Relaxed structures: KFe2As2

One point defect at a time was put into KFe2As2: K vacancy; Fe vacancy; As-on-Fe antisite. The perfect cell has 25 atoms. Its lattice was held, and the atoms relaxed.

KFe2As2 (I4/mmm), spin-polarized, relaxed in PBEsol:
{"group": "I4/mmm", "cell": {"a": 3.68, "c": 13.875}, "sites": [["As", "4e", 0, 0, 0.3502], ["Fe", "4d", 0, 0.5, 0.25], ["K", "2a", 0, 0, 0]]}

A neutral K vacancy in KFe2As2 (I4/mmm), 25-atom cell, spin-polarized, relaxed in PBEsol:
{"group": "I4/m", "cell": {"a": 8.228, "c": 13.875}, "sites": [["As", "4e", 0, 0, 0.3511], ["As", "16i", 0.099, 0.2964, 0.1493], ["Fe", "4d", 0, 0.5, 0.25], ["Fe", "16i", 0.1002, 0.7989, 0.2511], ["K", "8h", 0.1128, 0.3054, 0.5]]}

A neutral Fe vacancy in KFe2As2 (I4/mmm), 25-atom cell, spin-polarized, relaxed in PBEsol:
{"group": "I-4", "cell": {"a": 8.228, "c": 13.875}, "sites": [["As", "4e", 0, 0, 0.3477], ["As", "8g", 0.0991, 0.3068, 0.1586], ["As", "8g", 0.101, 0.2988, 0.8523], ["Fe", "2d", 0, 0.5, 0.75], ["Fe", "8g", 0.1006, 0.8026, 0.248], ["Fe", "8g", 0.1013, 0.7957, 0.7513], ["K", "2a", 0, 0, 0], ["K", "8g", 0.101, 0.2992, 0.5001]]}

A neutral As-on-Fe antisite in KFe2As2 (I4/mmm), 25-atom cell, spin-polarized, relaxed in PBEsol:
{"group": "I-4", "cell": {"a": 8.228, "c": 13.875}, "sites": [["As", "2c", 0, 0.5, 0.25], ["As", "4e", 0, 0, 0.3448], ["As", "8g", 0.1163, 0.2662, 0.14], ["As", "8g", 0.1177, 0.3008, 0.8509], ["Fe", "2d", 0, 0.5, 0.75], ["Fe", "8g", 0.0826, 0.7968, 0.7546], ["Fe", "8g", 0.0971, 0.7813, 0.2496], ["K", "2a", 0, 0, 0], ["K", "8g", 0.0884, 0.3023, 0.496]]}
